HfTa2MoC4 (P2/m)

This crystal was built from HfTa2NbC4 (P2/m; itself made from TaC by substitution) by replacing Nb by Mo.

How was it computed?
r2SCAN: meta-GGA DFT (VASP), gave the structure
PBEsol: plane-wave DFT (VASP), relaxed for itself
MACE-MPA-0: machine-learned potential, relaxed for itself

Computing times, on virtual CPUs of a shared Intel Xeon server
Method | k-points | One run
r2SCAN (VASP) | 7×12×7 | not given
r2SCAN (GPAW) | 7×12×7 | 3.4 min on 8 CPUs
PBEsol (VASP) | 7×12×7 | not given
TPSS (VASP) | 7×12×7 | not given
MACE-MPA-0 | n/a | under 1 s on 1 CPU
One run is the wall time to compute the 8-atom cell from scratch, at fixed geometry with those k-points, plus any analysis of its bands, orbitals and charges, which differs between methods.

The formation energy's elemental references include diamond-cubic C. The density of states is a broadened average over interpolated bands, and can be 20% or more from the value at the Fermi level itself.

Where are the atoms?
data_HfTa2MoC4
_symmetry_space_group_name_H-M 'P2/m'
_symmetry_Int_Tables_number 10
_cell_length_a 5.479
_cell_length_b 3.169
_cell_length_c 5.49
_cell_angle_alpha 90
_cell_angle_beta 109.49
_cell_angle_gamma 90
loop_
_atom_site_label
_atom_site_fract_x
_atom_site_fract_y
_atom_site_fract_z
C1 0.7469 0 0.242
C2 0.2514 0.5 0.2458
Mo1 0.5 0 0.5
Hf1 0 0.5 0.5
Ta1 0 0 0
Ta2 0.5 0.5 0

What is known of its stability?
At 0 K, MACE-MPA-0 finds it unstable, with imaginary vibration in a supercell of 32 atoms (down to 43i cm⁻¹).

What does the calculation predict?
Property | r2SCAN | PBEsol | MACE-MPA-0
Formation energy (eV/atom) | −0.661 | −0.600 | −0.580
Volume per atom (Å³) | 11.23 | 11.02 | 11.30
Bulk modulus (GPa) | n/a | n/a | 350
Density of states at E_F (states/eV per atom) | 0.30 | 0.31 | n/a

It has no band gap in r2SCAN, and the states at the Fermi level are mainly Mo d and Ta d.